Relaxed structures: HgBrI

In HgBrI at 4 GPa, every Hg atom was replaced by Mg, Cu, Zn or Cd. Each began in the structure of HgBrI, and the atoms and the lattice relaxed at 4 GPa within its symmetry.

HgBrI (Cmc21), at 4 GPa, relaxed in rev-vdW-DF2 (VASP):
{"group": "Cmc2_1", "cell": {"a": 4.059, "b": 7.03, "c": 12.253}, "sites": [["Br", "4a", 0, 0.4998, 0.8665], ["Hg", "4a", 0, 0.1667, 0.4984], ["I", "4a", 0, 0.1667, 0.1434]]}

MgBrI (P63mc), at 4 GPa, relaxed in rev-vdW-DF2 (VASP):
{"group": "P6_3mc", "cell": {"a": 3.878, "c": 12.262}, "sites": [["Br", "2a", 0, 0, 0.1226], ["I", "2b", "1/3", "2/3", 0.8641], ["Mg", "2b", "1/3", "2/3", 0.505]]}

MgBrI (P63mc), at 4 GPa, relaxed in r2SCAN+D3(BJ) (GPAW):
{"group": "P6_3mc", "cell": {"a": 3.88, "c": 12.277}, "sites": [["Br", "2a", 0, 0, 0.1214], ["I", "2b", "1/3", "2/3", 0.8651], ["Mg", "2b", "1/3", "2/3", 0.5052]]}

MgBrI (P63mc), at 4 GPa, relaxed in LDA (SIESTA):
{"group": "P6_3mc", "cell": {"a": 3.833, "c": 12.054}, "sites": [["Br", "2a", 0, 0, 0.1245], ["I", "2b", "1/3", "2/3", 0.8622], ["Mg", "2b", "1/3", "2/3", 0.505]]}

CuBrI (Cmc21), at 4 GPa, relaxed in rev-vdW-DF2 (VASP):
{"group": "Cmc2_1", "cell": {"a": 3.684, "b": 6.386, "c": 11.905}, "sites": [["Br", "4a", 0, 0.4998, 0.8774], ["Cu", "4a", 0, 0.1666, 0.4952], ["I", "4a", 0, 0.167, 0.1357]]}

CuBrI (Cmc21), at 4 GPa, relaxed in r2SCAN+D3(BJ) (GPAW):
{"group": "Cmc2_1", "cell": {"a": 3.684, "b": 6.383, "c": 12.011}, "sites": [["Br", "4a", 0, 0.4999, 0.8792], ["Cu", "4a", 0, 0.1667, 0.4949], ["I", "4a", 0, 0.1668, 0.1343]]}

CuBrI (Cmc21), at 4 GPa, relaxed in LDA (SIESTA):
{"group": "Cmc2_1", "cell": {"a": 3.614, "b": 6.255, "c": 11.691}, "sites": [["Br", "4a", 0, 0.4995, 0.8772], ["Cu", "4a", 0, 0.1666, 0.9936], ["I", "4a", 0, 0.166, 0.6375]]}

ZnBrI (P63mc), at 4 GPa, relaxed in rev-vdW-DF2 (VASP):
{"group": "P6_3mc", "cell": {"a": 3.815, "c": 12.113}, "sites": [["Br", "2a", 0, 0, 0.1229], ["I", "2b", "1/3", "2/3", 0.8664], ["Zn", "2b", "1/3", "2/3", 0.5024]]}

ZnBrI (P63mc), at 4 GPa, relaxed in r2SCAN+D3(BJ) (GPAW):
{"group": "P6_3mc", "cell": {"a": 3.806, "c": 12.142}, "sites": [["Br", "2a", 0, 0, 0.1211], ["I", "2b", "1/3", "2/3", 0.8679], ["Zn", "2b", "1/3", "2/3", 0.5026]]}

ZnBrI (P63mc), at 4 GPa, relaxed in LDA (SIESTA):
{"group": "P6_3mc", "cell": {"a": 3.751, "c": 11.86}, "sites": [["Br", "2a", 0, 0, 0.1236], ["I", "2b", "1/3", "2/3", 0.8652], ["Zn", "2b", "1/3", "2/3", 0.503]]}

CdBrI (P63mc), at 4 GPa, relaxed in rev-vdW-DF2 (VASP):
{"group": "P6_3mc", "cell": {"a": 4.011, "c": 12.331}, "sites": [["Br", "2a", 0, 0, 0.1292], ["Cd", "2b", "1/3", "2/3", 0.5031], ["I", "2b", "1/3", "2/3", 0.8595]]}

CdBrI (P63mc), at 4 GPa, relaxed in r2SCAN+D3(BJ) (GPAW):
{"group": "P6_3mc", "cell": {"a": 4.005, "c": 12.345}, "sites": [["Br", "2a", 0, 0, 0.1271], ["Cd", "2b", "1/3", "2/3", 0.5036], ["I", "2b", "1/3", "2/3", 0.861]]}

CdBrI (P63mc), at 4 GPa, relaxed in LDA (SIESTA):
{"group": "P6_3mc", "cell": {"a": 3.942, "c": 12.04}, "sites": [["Br", "2a", 0, 0, 0.1298], ["Cd", "2b", "1/3", "2/3", 0.5035], ["I", "2b", "1/3", "2/3", 0.8584]]}
